Relaxed structures: WMoO6

The Mo and W atoms of WMoO6 were arranged in different patterns on the sites that they share. All patterns used one cell of 16 atoms with 4 of these sites, and the atoms and the lattice relaxed.

WMoO6 (P4/nmm), P4/nmm order with 100% unlike pairs, relaxed in PBEsol:
{"group": "P4/nmm", "origin": 2, "cell": {"a": 5.287, "c": 7.977}, "sites": [["Mo", "2c", 0.25, 0.25, 0.7873], ["O", "2c", 0.25, 0.25, 0.0033], ["O", "2c", 0.25, 0.25, 0.5043], ["O", "8j", 0.0003, 0.0003, 0.7514], ["W", "2c", 0.25, 0.25, 0.2864]]}

WMoO6 (P4/nmm), P4/nmm order with 33% unlike pairs, unstable to distortion according to a learned potential, relaxed in PBEsol:
{"group": "P4/nmm", "origin": 2, "cell": {"a": 5.287, "c": 7.978}, "sites": [["Mo", "2c", 0.25, 0.25, 0.0371], ["O", "2c", 0.25, 0.25, 0.2532], ["O", "2c", 0.25, 0.25, 0.7547], ["O", "4d", 0, 0, 0], ["O", "4e", 0, 0, 0.5], ["W", "2c", 0.25, 0.25, 0.5371]]}
